Computed properties of Sr2CaZn (P4mm)

This crystal was modelled from Sr2CaAu (P4mm) by replacing Au by Zn.

Structure relaxed by r2SCAN in our DFT code. Relaxed separately: PBEsol (our DFT code).

Computing times, on virtual CPUs of a shared AMD EPYC server
Method | k-points | One run
r2SCAN (our DFT code) | 9×9×4 | 48 s on 1 CPU
PBEsol (our DFT code) | 9×9×4 | 28 s on 1 CPU
MS-B86bl (VASP) | 9×9×4 | not given
r2SCAN+rVV10 (our DFT code) | 9×9×4 | 30 s on 1 CPU
HSE06 (our DFT code) | 7×7×3 | 68 s on 2 CPUs
HISS (our DFT code) | 7×7×3 | 74 s on 2 CPUs
One run is the wall time to compute the 4-atom cell from scratch, at fixed geometry with those k-points, plus any analysis of its bands, orbitals and charges, which differs between methods.

The plasma energy is the unscreened one, from the bands' slopes on the Fermi surface, which was sampled on a fine grid of its own, and not on the k-mesh. It is not the plasmon's energy, which is shifted by transitions between bands. Among metals that have been measured, Drude fits to optical data mostly come within 10% of such values for simple and noble metals. They are up to about 40% lower for transition metals and their compounds, and lower still for strongly correlated ones. The mean over directions is a root mean square. The resistivity is only the part that phonons cause in a perfect, ordered crystal, by the Boltzmann equation with harmonic phonons and no thermal expansion. In tests, half of 74 compounds measured 1.1 to 2 times r2SCAN's value, or 1.2 to 2.1 times PBEsol's, in part from their defects. A quarter measured more, carbides often several times as much, and a few about a third less than was computed. The mean over directions is the inverse of the mean conductivity, and is near a polycrystal's value.

The crystal is tetragonal (P4mm). Its primitive cell in POSCAR format:
Sr2CaZn
1.0
3.9342 0 0
0 3.9342 0
0 0 10.0142
Ca Sr Zn
1 2 1
Direct
0 0 0.6463
0 0 0.0011
0.5 0.5 0.3399
0.5 0.5 0.8048

Formation energy (eV/atom): r2SCAN gives −0.086, PBEsol gives −0.076
Volume per atom (Å³): r2SCAN gives 38.75, PBEsol gives 36.57
Resistivity from phonons at 300 K (mean over directions), in μΩ cm: r2SCAN gives 26.6, PBEsol gives 26.6
Drude plasma energy (mean over directions), in eV: r2SCAN gives 3.43, PBEsol gives 3.27

It has no band gap in r2SCAN. It has none in HSE06 or HISS either.

At 0 K, r2SCAN finds no imaginary vibration in a supercell of 128 atoms.